Relaxed structures: In4Al2NP5

In In4Al2NP5, every P atom was replaced by As or Sb. Each began in the structure of In4Al2NP5, and the atoms and the lattice relaxed within its symmetry.

In4Al2NP5 (Pm), relaxed in PBEsol (VASP):
{"group": "Pm", "cell": {"a": 6.841, "b": 3.951, "c": 9.692, "beta": 90.29}, "sites": [["Al", "1a", 0.3377, 0, 0.6755], ["Al", "1b", 0.8291, 0.5, 0.6599], ["In", "1a", 0.666, 0, 0.3049], ["In", "1a", 0.9694, 0, 0.0019], ["In", "1b", 0.1653, 0.5, 0.3434], ["In", "1b", 0.5291, 0.5, 0.0126], ["N", "1a", 0.6666, 0, 0.08], ["P", "1a", 0.345, 0, 0.4325], ["P", "1a", 0.9957, 0, 0.7368], ["P", "1b", 0.1683, 0.5, 0.0853], ["P", "1b", 0.5062, 0.5, 0.7502], ["P", "1b", 0.8216, 0.5, 0.4171]]}

In4Al2NAs5 (Pm), relaxed in PBEsol (VASP):
{"group": "Pm", "cell": {"a": 7.057, "b": 4.071, "c": 9.994, "beta": 90.33}, "sites": [["Al", "1a", 0.338, 0, 0.6776], ["Al", "1b", 0.8283, 0.5, 0.6586], ["As", "1a", 0.3475, 0, 0.4323], ["As", "1a", 0.9947, 0, 0.7382], ["As", "1b", 0.1694, 0.5, 0.0842], ["As", "1b", 0.5075, 0.5, 0.7535], ["As", "1b", 0.8186, 0.5, 0.4141], ["In", "1a", 0.6657, 0, 0.2975], ["In", "1a", 0.9622, 0, 0.0048], ["In", "1b", 0.1643, 0.5, 0.343], ["In", "1b", 0.5367, 0.5, 0.0166], ["N", "1a", 0.6672, 0, 0.0795]]}

In4Al2NSb5 (Pm), relaxed in PBEsol (VASP):
{"group": "Pm", "cell": {"a": 7.532, "b": 4.323, "c": 10.656, "beta": 90.21}, "sites": [["Al", "1a", 0.3369, 0, 0.6824], ["Al", "1b", 0.8253, 0.5, 0.6557], ["In", "1a", 0.6648, 0, 0.2833], ["In", "1a", 0.9461, 0, 0.0118], ["In", "1b", 0.1639, 0.5, 0.3377], ["In", "1b", 0.5553, 0.5, 0.0268], ["N", "1a", 0.6688, 0, 0.0799], ["Sb", "1a", 0.351, 0, 0.4307], ["Sb", "1a", 0.9908, 0, 0.7432], ["Sb", "1b", 0.1722, 0.5, 0.0792], ["Sb", "1b", 0.5094, 0.5, 0.7621], ["Sb", "1b", 0.8155, 0.5, 0.4073]]}

In4Al2NAs5 (Pm), held on the lattice of In4Al2NP5, relaxed in r2SCAN (VASP):
{"group": "Pm", "cell": {"a": 6.86, "b": 3.964, "c": 9.718, "beta": 90.3}, "sites": [["Al", "1a", 0.3388, 0, 0.6799], ["Al", "1b", 0.8281, 0.5, 0.6586], ["As", "1a", 0.3479, 0, 0.4353], ["As", "1a", 0.9954, 0, 0.736], ["As", "1b", 0.171, 0.5, 0.0839], ["As", "1b", 0.5076, 0.5, 0.754], ["As", "1b", 0.8164, 0.5, 0.4149], ["In", "1a", 0.6635, 0, 0.2972], ["In", "1a", 0.9642, 0, 0.0023], ["In", "1b", 0.1642, 0.5, 0.3442], ["In", "1b", 0.5369, 0.5, 0.0165], ["N", "1a", 0.666, 0, 0.0772]]}

In4Al2NAs5 (Pm), held on the lattice of In4Al2NP5, relaxed in PBEsol (VASP):
{"group": "Pm", "cell": {"a": 6.841, "b": 3.951, "c": 9.692, "beta": 90.29}, "sites": [["Al", "1a", 0.3387, 0, 0.6804], ["Al", "1b", 0.8268, 0.5, 0.6591], ["As", "1a", 0.3496, 0, 0.4348], ["As", "1a", 0.9952, 0, 0.7362], ["As", "1b", 0.1722, 0.5, 0.0841], ["As", "1b", 0.5067, 0.5, 0.7556], ["As", "1b", 0.814, 0.5, 0.4147], ["In", "1a", 0.6638, 0, 0.2947], ["In", "1a", 0.9649, 0, 0.0023], ["In", "1b", 0.1627, 0.5, 0.3447], ["In", "1b", 0.5386, 0.5, 0.0177], ["N", "1a", 0.6667, 0, 0.0757]]}
